Relaxed structures: Sr2NiZnN

In Sr2NiZnN, every Ni atom was replaced by Mg, Cu or Pt. Each began in the structure of Sr2NiZnN, and the atoms and the lattice relaxed within its symmetry.

Sr2NiZnN (P4/mmm), relaxed in rev-vdW-DF2 (VASP):
{"group": "P4/mmm", "cell": {"a": 5.393, "c": 3.601}, "sites": [["N", "1b", 0, 0, 0.5], ["Ni", "1a", 0, 0, 0], ["Sr", "2e", 0, 0.5, 0.5], ["Zn", "1c", 0.5, 0.5, 0]]}

Sr2NiZnN (P4/mmm), relaxed in vdW-DF3-opt2 (Quantum ESPRESSO):
{"group": "P4/mmm", "cell": {"a": 5.376, "c": 3.587}, "sites": [["N", "1b", 0, 0, 0.5], ["Ni", "1a", 0, 0, 0], ["Sr", "2e", 0, 0.5, 0.5], ["Zn", "1c", 0.5, 0.5, 0]]}

Sr2NiZnN (P4/mmm), relaxed in HSE06 (our DFT code):
{"group": "P4/mmm", "cell": {"a": 5.409, "c": 3.616}, "sites": [["N", "1b", 0, 0, 0.5], ["Ni", "1a", 0, 0, 0], ["Sr", "2e", 0, 0.5, 0.5], ["Zn", "1c", 0.5, 0.5, 0]]}

Sr2NiZnN (P4/mmm), relaxed in LDA (SIESTA):
{"group": "P4/mmm", "cell": {"a": 5.259, "c": 3.538}, "sites": [["N", "1b", 0, 0, 0.5], ["Ni", "1a", 0, 0, 0], ["Sr", "2e", 0, 0.5, 0.5], ["Zn", "1c", 0.5, 0.5, 0]]}

Sr2MgZnN (P4/mmm), relaxed in PBEsol (our DFT code):
{"group": "P4/mmm", "cell": {"a": 5.294, "c": 4.163}, "sites": [["Mg", "1a", 0, 0, 0], ["N", "1b", 0, 0, 0.5], ["Sr", "2e", 0, 0.5, 0.5], ["Zn", "1c", 0.5, 0.5, 0]]}

Sr2MgZnN (P4/mmm), relaxed in rev-vdW-DF2 (VASP):
{"group": "P4/mmm", "cell": {"a": 5.347, "c": 4.165}, "sites": [["Mg", "1a", 0, 0, 0], ["N", "1b", 0, 0, 0.5], ["Sr", "2e", 0, 0.5, 0.5], ["Zn", "1c", 0.5, 0.5, 0]]}

Sr2MgZnN (P4/mmm), relaxed in vdW-DF3-opt2 (Quantum ESPRESSO):
{"group": "P4/mmm", "cell": {"a": 5.323, "c": 4.165}, "sites": [["Mg", "1a", 0, 0, 0], ["N", "1b", 0, 0, 0.5], ["Sr", "2e", 0, 0.5, 0.5], ["Zn", "1c", 0.5, 0.5, 0]]}

Sr2MgZnN (P4/mmm), relaxed in LDA (SIESTA):
{"group": "P4/mmm", "cell": {"a": 5.211, "c": 4.132}, "sites": [["Mg", "1a", 0, 0, 0], ["N", "1b", 0, 0, 0.5], ["Sr", "2e", 0, 0.5, 0.5], ["Zn", "1c", 0.5, 0.5, 0]]}

Sr2CuZnN (P4/mmm), relaxed in rev-vdW-DF2 (VASP):
{"group": "P4/mmm", "cell": {"a": 5.358, "c": 3.771}, "sites": [["Cu", "1a", 0, 0, 0], ["N", "1b", 0, 0, 0.5], ["Sr", "2e", 0, 0.5, 0.5], ["Zn", "1c", 0.5, 0.5, 0]]}

Sr2CuZnN (P4/mmm), relaxed in vdW-DF3-opt2 (Quantum ESPRESSO):
{"group": "P4/mmm", "cell": {"a": 5.333, "c": 3.75}, "sites": [["Cu", "1a", 0, 0, 0], ["N", "1b", 0, 0, 0.5], ["Sr", "2e", 0, 0.5, 0.5], ["Zn", "1c", 0.5, 0.5, 0]]}

Sr2CuZnN (P4/mmm), relaxed in r2SCAN (our DFT code):
{"group": "P4/mmm", "cell": {"a": 5.387, "c": 3.746}, "sites": [["Cu", "1a", 0, 0, 0], ["N", "1b", 0, 0, 0.5], ["Sr", "2e", 0, 0.5, 0.5], ["Zn", "1c", 0.5, 0.5, 0]]}

Sr2CuZnN (P4/mmm), relaxed in HSE06 (our DFT code):
{"group": "P4/mmm", "cell": {"a": 5.379, "c": 3.81}, "sites": [["Cu", "1a", 0, 0, 0], ["N", "1b", 0, 0, 0.5], ["Sr", "2e", 0, 0.5, 0.5], ["Zn", "1c", 0.5, 0.5, 0]]}

Sr2CuZnN (P4/mmm), relaxed in LDA (SIESTA):
{"group": "P4/mmm", "cell": {"a": 5.232, "c": 3.7}, "sites": [["Cu", "1a", 0, 0, 0], ["N", "1b", 0, 0, 0.5], ["Sr", "2e", 0, 0.5, 0.5], ["Zn", "1c", 0.5, 0.5, 0]]}

Sr2PtZnN (P4/mmm), relaxed in rev-vdW-DF2 (VASP):
{"group": "P4/mmm", "cell": {"a": 5.383, "c": 3.868}, "sites": [["N", "1b", 0, 0, 0.5], ["Pt", "1a", 0, 0, 0], ["Sr", "2e", 0, 0.5, 0.5], ["Zn", "1c", 0.5, 0.5, 0]]}

Sr2PtZnN (P4/mmm), relaxed in vdW-DF3-opt2 (Quantum ESPRESSO):
{"group": "P4/mmm", "cell": {"a": 5.357, "c": 3.865}, "sites": [["N", "1b", 0, 0, 0.5], ["Pt", "1a", 0, 0, 0], ["Sr", "2e", 0, 0.5, 0.5], ["Zn", "1c", 0.5, 0.5, 0]]}

Sr2PtZnN (P4/mmm), relaxed in HSE06 (our DFT code):
{"group": "P4/mmm", "cell": {"a": 5.444, "c": 3.836}, "sites": [["N", "1b", 0, 0, 0.5], ["Pt", "1a", 0, 0, 0], ["Sr", "2e", 0, 0.5, 0.5], ["Zn", "1c", 0.5, 0.5, 0]]}

Sr2PtZnN (P4/mmm), relaxed in LDA (SIESTA):
{"group": "P4/mmm", "cell": {"a": 5.248, "c": 3.827}, "sites": [["N", "1b", 0, 0, 0.5], ["Pt", "1a", 0, 0, 0], ["Sr", "2e", 0, 0.5, 0.5], ["Zn", "1c", 0.5, 0.5, 0]]}

Sr2PtZnN (P4/mmm), held on the lattice of Sr2NiZnN, relaxed in PBEsol (our DFT code):
{"group": "P4/mmm", "cell": {"a": 5.359, "c": 3.556}, "sites": [["N", "1b", 0, 0, 0.5], ["Pt", "1a", 0, 0, 0], ["Sr", "2e", 0, 0.5, 0.5], ["Zn", "1c", 0.5, 0.5, 0]]}

Sr2PtZnN (P4/mmm), held on the lattice of Sr2NiZnN, relaxed in rev-vdW-DF2 (VASP):
{"group": "P4/mmm", "cell": {"a": 5.393, "c": 3.601}, "sites": [["N", "1b", 0, 0, 0.5], ["Pt", "1a", 0, 0, 0], ["Sr", "2e", 0, 0.5, 0.5], ["Zn", "1c", 0.5, 0.5, 0]]}

Sr2PtZnN (P4/mmm), held on the lattice of Sr2NiZnN, relaxed in vdW-DF3-opt2 (Quantum ESPRESSO):
{"group": "P4/mmm", "cell": {"a": 5.376, "c": 3.587}, "sites": [["N", "1b", 0, 0, 0.5], ["Pt", "1a", 0, 0, 0], ["Sr", "2e", 0, 0.5, 0.5], ["Zn", "1c", 0.5, 0.5, 0]]}

Sr2PtZnN (P4/mmm), held on the lattice of Sr2NiZnN, relaxed in r2SCAN (our DFT code):
{"group": "P4/mmm", "cell": {"a": 5.428, "c": 3.576}, "sites": [["N", "1b", 0, 0, 0.5], ["Pt", "1a", 0, 0, 0], ["Sr", "2e", 0, 0.5, 0.5], ["Zn", "1c", 0.5, 0.5, 0]]}

Sr2PtZnN (P4/mmm), held on the lattice of Sr2NiZnN, relaxed in HSE06 (our DFT code):
{"group": "P4/mmm", "cell": {"a": 5.41, "c": 3.615}, "sites": [["N", "1b", 0, 0, 0.5], ["Pt", "1a", 0, 0, 0], ["Sr", "2e", 0, 0.5, 0.5], ["Zn", "1c", 0.5, 0.5, 0]]}

Sr2PtZnN (P4/mmm), held on the lattice of Sr2NiZnN, relaxed in LDA (SIESTA):
{"group": "P4/mmm", "cell": {"a": 5.259, "c": 3.538}, "sites": [["N", "1b", 0, 0, 0.5], ["Pt", "1a", 0, 0, 0], ["Sr", "2e", 0, 0.5, 0.5], ["Zn", "1c", 0.5, 0.5, 0]]}
